Crystal record: SrPdFeBi2 (F222)

This crystal was derived from SrPdFeAs2 (I-4m2) by replacing As by Bi.

We optimised the atoms and lattice with plane-wave PBEsol in GPAW, keeping the symmetry. We then ran r2SCAN (VASP) and MS-B86bl (VASP) on the result. For comparison we relaxed it with the machine-learned potential PET-OMat-S.

Computing times, on virtual CPUs of a shared Intel Xeon server
Method | k-points | One run
PBEsol (GPAW) | 6×5×6 | 6 min on 8 CPUs
r2SCAN (VASP) | 6×5×6 | not given
MS-B86bl (VASP) | 6×5×6 | not given
PET-OMat-S | n/a | under 1 s on 1 CPU
PBEsol+DMFT (w2dynamics) | 8×8×8 | not given
One run is the wall time to compute the 10-atom cell from scratch, at fixed geometry with those k-points, plus any analysis of its bands, orbitals and charges, which differs between methods. DMFT's k-points and times are for primitive cells, which can have fewer atoms, and one run covers its bands and all the iterations of its loop.

To within 0.02 Å, the relaxed crystal has the higher symmetry I-4m2. A machine-learned potential finds that this structure, once disturbed, distorts and gains at least 42 meV per atom. In a test of crystals so near a higher symmetry, about one in twenty had stopped over 1 meV per atom short of its minimum. MS-B86bl is a meta-GGA “made simple”, meant for molecules on metals. The density of states is a broadened average over interpolated bands, and can be 20% or more from the value at the Fermi level itself. Bulk SrPdFeBi2 was computed with one antiparallel order, which can lower its symmetry. At its relaxed geometry under PBEsol, the parallel order ends about 90 meV per magnetic atom higher, and no other order was tried.

The crystal is orthorhombic (F222). Its 10-atom cell in fractional coordinates:
a, b, c = 6.478, 6.488, 6.746 Å; α, β, γ = 90°, 61.31°, 90°
Fe 0 0.25 0.5
Fe 0.5 0.75 0.5
Bi 0.6336 0 0.7328
Bi 0.3664 0 0.2672
Bi 0.1336 0.5 0.7328
Bi 0.8664 0.5 0.2672
Sr 0 0 0
Sr 0.5 0.5 0
Pd 0 0.75 0.5
Pd 0.5 0.25 0.5

Property | Method and value
Formation energy (eV/atom) | PBEsol gives −0.247, PET-OMat-S gives −0.196
Volume per atom (Å³) | PBEsol gives 24.87, PET-OMat-S gives 26.52
Density of states within 0.4 eV of E_F (states/eV per atom) | PBEsol gives 0.66, r2SCAN gives 0.50, MS-B86bl gives 0.53

It has no band gap in PBEsol, and the states at the Fermi level are mainly Fe d. Dynamical mean-field theory (PBEsol+DMFT in w2dynamics; U = 6.6 eV and J = 0.82 eV on Fe d; U = 5.1 eV and J = 0.7 eV on Pd d) describes the paramagnet at 600 K. Such results depend on U and J. The paramagnet is a bad metal, in which d electrons of Fe scatter too strongly to form quasiparticles, so it has no mass enhancement. It has unscreened d moments of up to 2.4 μB.

At 0 K, PET-OMat-S finds it unstable, with imaginary vibration at the zone centre (down to 27i cm⁻¹).